Relaxed structures: Au2AgAl

One point defect at a time was put into Au2AgAl: Ag vacancy; Al-on-Au antisite; Ag-on-Au antisite. The perfect cell has 32 atoms. Its lattice was held, and the atoms relaxed.

Au2AgAl (P4/mmm), relaxed in PBEsol:
{"group": "P4/mmm", "cell": {"a": 3.092, "c": 6.819}, "sites": [["Ag", "1c", 0.5, 0.5, 0], ["Al", "1d", 0.5, 0.5, 0.5], ["Au", "2g", 0, 0, 0.2766]]}

Au2AgAl (P4/mmm), relaxed in r2SCAN+SOC:
{"group": "P4/mmm", "cell": {"a": 3.095, "c": 6.921}, "sites": [["Ag", "1c", 0.5, 0.5, 0], ["Al", "1d", 0.5, 0.5, 0.5], ["Au", "2g", 0, 0, 0.2797]]}

A neutral Ag vacancy in Au2AgAl (P4/mmm), 32-atom cell, relaxed in r2SCAN:
{"group": "I4/mmm", "cell": {"a": 8.771, "c": 13.881}, "sites": [["Ag", "2b", 0, 0, 0.5], ["Ag", "4c", 0, 0.5, 0], ["Ag", "8h", 0.249, 0.249, 0], ["Al", "4d", 0, 0.5, 0.25], ["Al", "4e", 0, 0, 0.2522], ["Al", "8f", 0.25, 0.25, 0.25], ["Au", "16n", 0, 0.2436, 0.1377], ["Au", "16n", 0, 0.2531, 0.3609]]}

A neutral Ag vacancy in Au2AgAl (P4/mmm), 32-atom cell, relaxed in PBEsol:
{"group": "I4/mmm", "cell": {"a": 8.746, "c": 13.638}, "sites": [["Ag", "2b", 0, 0, 0.5], ["Ag", "4c", 0, 0.5, 0], ["Ag", "8h", 0.2494, 0.2494, 0.5], ["Al", "4d", 0, 0.5, 0.25], ["Al", "4e", 0, 0, 0.2525], ["Al", "8f", 0.25, 0.25, 0.25], ["Au", "16n", 0, 0.2427, 0.1358], ["Au", "16n", 0, 0.2535, 0.3618]]}

A neutral Ag vacancy in Au2AgAl (P4/mmm), 32-atom cell, relaxed in r2SCAN+SOC:
{"group": "I4/mmm", "cell": {"a": 8.753, "c": 13.842}, "sites": [["Ag", "2b", 0, 0, 0.5], ["Ag", "4c", 0, 0.5, 0], ["Ag", "8h", 0.2486, 0.2486, 0], ["Al", "4d", 0, 0.5, 0.25], ["Al", "4e", 0, 0, 0.2523], ["Al", "8f", 0.25, 0.25, 0.25], ["Au", "16n", 0, 0.2438, 0.1382], ["Au", "16n", 0, 0.253, 0.3607]]}

A neutral Al-on-Au antisite in Au2AgAl (P4/mmm), 32-atom cell, relaxed in r2SCAN:
{"group": "I4mm", "cell": {"a": 8.771, "c": 13.881}, "sites": [["Ag", "8d", 0, 0.2491, 0.503], ["Ag", "8d", 0, 0.252, 0.9986], ["Al", "2a", 0, 0, 0.1136], ["Al", "8d", 0, 0.2495, 0.7467], ["Al", "8d", 0, 0.25, 0.2553], ["Au", "2a", 0, 0, 0.3586], ["Au", "2a", 0, 0, 0.6394], ["Au", "2a", 0, 0, 0.8601], ["Au", "4b", 0, 0.5, 0.1407], ["Au", "4b", 0, 0.5, 0.3615], ["Au", "8c", 0.2378, 0.2378, 0.1406], ["Au", "8c", 0.2474, 0.2474, 0.8617]]}

A neutral Al-on-Au antisite in Au2AgAl (P4/mmm), 32-atom cell, relaxed in PBEsol:
{"group": "I4mm", "cell": {"a": 8.746, "c": 13.638}, "sites": [["Ag", "8d", 0, 0.2494, 0.503], ["Ag", "8d", 0, 0.2551, 0.9988], ["Al", "2a", 0, 0, 0.1069], ["Al", "8d", 0, 0.2485, 0.2546], ["Al", "8d", 0, 0.2489, 0.7477], ["Au", "2a", 0, 0, 0.3609], ["Au", "2a", 0, 0, 0.6391], ["Au", "2a", 0, 0, 0.8636], ["Au", "4b", 0, 0.5, 0.1405], ["Au", "4b", 0, 0.5, 0.3612], ["Au", "8c", 0.2398, 0.2398, 0.1395], ["Au", "8c", 0.2481, 0.2481, 0.8628]]}

A neutral Al-on-Au antisite in Au2AgAl (P4/mmm), 32-atom cell, relaxed in r2SCAN+SOC:
{"group": "I4mm", "cell": {"a": 8.753, "c": 13.842}, "sites": [["Ag", "8d", 0, 0.2489, 0.503], ["Ag", "8d", 0, 0.2522, 0.9986], ["Al", "2a", 0, 0, 0.1138], ["Al", "8d", 0, 0.2494, 0.7466], ["Al", "8d", 0, 0.2501, 0.2555], ["Au", "2a", 0, 0, 0.3581], ["Au", "2a", 0, 0, 0.6398], ["Au", "2a", 0, 0, 0.8599], ["Au", "4b", 0, 0.5, 0.141], ["Au", "4b", 0, 0.5, 0.3611], ["Au", "8c", 0.2377, 0.2377, 0.141], ["Au", "8c", 0.2471, 0.2471, 0.8613]]}

A neutral Ag-on-Au antisite in Au2AgAl (P4/mmm), 32-atom cell, relaxed in r2SCAN:
{"group": "I4mm", "cell": {"a": 8.771, "c": 13.881}, "sites": [["Ag", "2a", 0, 0, 0.131], ["Ag", "8d", 0, 0.2472, 0.5003], ["Ag", "8d", 0, 0.2541, 0.9998], ["Al", "8d", 0, 0.2489, 0.7482], ["Al", "8d", 0, 0.2515, 0.2528], ["Au", "2a", 0, 0, 0.3557], ["Au", "2a", 0, 0, 0.6394], ["Au", "2a", 0, 0, 0.8623], ["Au", "4b", 0, 0.5, 0.1395], ["Au", "4b", 0, 0.5, 0.3601], ["Au", "8c", 0.2445, 0.2445, 0.1403], ["Au", "8c", 0.2469, 0.2469, 0.8616]]}

A neutral Ag-on-Au antisite in Au2AgAl (P4/mmm), 32-atom cell, relaxed in PBEsol:
{"group": "I4mm", "cell": {"a": 8.746, "c": 13.638}, "sites": [["Ag", "2a", 0, 0, 0.1313], ["Ag", "8d", 0, 0.2476, 0.5004], ["Ag", "8d", 0, 0.2532, 0.9998], ["Al", "8d", 0, 0.2492, 0.7486], ["Al", "8d", 0, 0.2512, 0.2521], ["Au", "2a", 0, 0, 0.3574], ["Au", "2a", 0, 0, 0.6386], ["Au", "2a", 0, 0, 0.8633], ["Au", "4b", 0, 0.5, 0.1383], ["Au", "4b", 0, 0.5, 0.3614], ["Au", "8c", 0.2456, 0.2456, 0.1389], ["Au", "8c", 0.2477, 0.2477, 0.8627]]}

A neutral Ag-on-Au antisite in Au2AgAl (P4/mmm), 32-atom cell, relaxed in r2SCAN+SOC:
{"group": "I4mm", "cell": {"a": 8.753, "c": 13.842}, "sites": [["Ag", "2a", 0, 0, 0.1306], ["Ag", "8d", 0, 0.2472, 0.5003], ["Ag", "8d", 0, 0.2547, 0.9998], ["Al", "8d", 0, 0.2489, 0.7483], ["Al", "8d", 0, 0.2515, 0.2527], ["Au", "2a", 0, 0, 0.3554], ["Au", "2a", 0, 0, 0.6399], ["Au", "2a", 0, 0, 0.8622], ["Au", "4b", 0, 0.5, 0.14], ["Au", "4b", 0, 0.5, 0.3597], ["Au", "8c", 0.2447, 0.2447, 0.1406], ["Au", "8c", 0.247, 0.247, 0.8613]]}
